Relaxed structures: Ca2LaGeN

Superlattices of Ca2LaGeN and Ca2LuGeN were built with (001) interfaces. Each has n planes of La and then n of Lu, and n was varied. Each stands free: its atoms and lattice relaxed, so the two kinds of layer share one in-plane lattice. The two pure crystals are given unstrained, in the same structure.

Ca2LaGeN (P4/mmm), unstable to distortion according to a learned potential, relaxed in PBEsol (our DFT code):
{"group": "P4/mmm", "cell": {"a": 4.757, "c": 4.97}, "sites": [["Ca", "2e", 0, 0.5, 0.5], ["Ge", "1c", 0.5, 0.5, 0], ["La", "1a", 0, 0, 0], ["N", "1b", 0, 0, 0.5]]}

Ca2LaGeN (P4/mmm), unstable to distortion according to a learned potential, relaxed in BLYP (VASP):
{"group": "P4/mmm", "cell": {"a": 4.873, "c": 5.088}, "sites": [["Ca", "2e", 0, 0.5, 0.5], ["Ge", "1c", 0.5, 0.5, 0], ["La", "1a", 0, 0, 0], ["N", "1b", 0, 0, 0.5]]}

Ca4LaLuGe2N2 (P4/mmm), 1 + 1 superlattice, unstable to distortion according to a learned potential, relaxed in PBEsol (our DFT code):
{"group": "P4/mmm", "cell": {"a": 4.718, "c": 9.582}, "sites": [["Ca", "4i", 0, 0.5, 0.2416], ["Ge", "1c", 0.5, 0.5, 0], ["Ge", "1d", 0.5, 0.5, 0.5], ["La", "1b", 0, 0, 0.5], ["Lu", "1a", 0, 0, 0], ["N", "2g", 0, 0, 0.237]]}

Ca4LaLuGe2N2 (P4/mmm), 1 + 1 superlattice, unstable to distortion according to a learned potential, relaxed in BLYP (VASP):
{"group": "P4/mmm", "cell": {"a": 4.834, "c": 9.813}, "sites": [["Ca", "4i", 0, 0.5, 0.2404], ["Ge", "1c", 0.5, 0.5, 0], ["Ge", "1d", 0.5, 0.5, 0.5], ["La", "1b", 0, 0, 0.5], ["Lu", "1a", 0, 0, 0], ["N", "2g", 0, 0, 0.2365]]}

Ca4LaLuGe2N2 (P4/mmm), 2 + 2 superlattice, relaxed in r2SCAN (our DFT code):
{"group": "P4/mmm", "cell": {"a": 4.759, "c": 19.306}, "sites": [["Ca", "2e", 0, 0.5, 0.5], ["Ca", "2f", 0, 0.5, 0], ["Ca", "4i", 0, 0.5, 0.2401], ["Ge", "2h", 0.5, 0.5, 0.121], ["Ge", "2h", 0.5, 0.5, 0.3712], ["La", "2g", 0, 0, 0.3704], ["Lu", "2g", 0, 0, 0.1198], ["N", "1a", 0, 0, 0], ["N", "1b", 0, 0, 0.5], ["N", "2g", 0, 0, 0.2368]]}

Ca4LaLuGe2N2 (P4/mmm), 2 + 2 superlattice, relaxed in PBEsol (our DFT code):
{"group": "P4/mmm", "cell": {"a": 4.72, "c": 19.146}, "sites": [["Ca", "2e", 0, 0.5, 0.5], ["Ca", "2f", 0, 0.5, 0], ["Ca", "4i", 0, 0.5, 0.2408], ["Ge", "2h", 0.5, 0.5, 0.121], ["Ge", "2h", 0.5, 0.5, 0.3712], ["La", "2g", 0, 0, 0.3705], ["Lu", "2g", 0, 0, 0.12], ["N", "1a", 0, 0, 0], ["N", "1b", 0, 0, 0.5], ["N", "2g", 0, 0, 0.2377]]}

Ca2LuGeN (P4/mmm), unstable to distortion according to a learned potential, relaxed in PBEsol (our DFT code):
{"group": "P4/mmm", "cell": {"a": 4.683, "c": 4.598}, "sites": [["Ca", "2e", 0, 0.5, 0.5], ["Ge", "1c", 0.5, 0.5, 0], ["Lu", "1a", 0, 0, 0], ["N", "1b", 0, 0, 0.5]]}

Ca2LuGeN (P4/mmm), unstable to distortion according to a learned potential, relaxed in BLYP (VASP):
{"group": "P4/mmm", "cell": {"a": 4.799, "c": 4.705}, "sites": [["Ca", "2e", 0, 0.5, 0.5], ["Ge", "1c", 0.5, 0.5, 0], ["Lu", "1a", 0, 0, 0], ["N", "1b", 0, 0, 0.5]]}
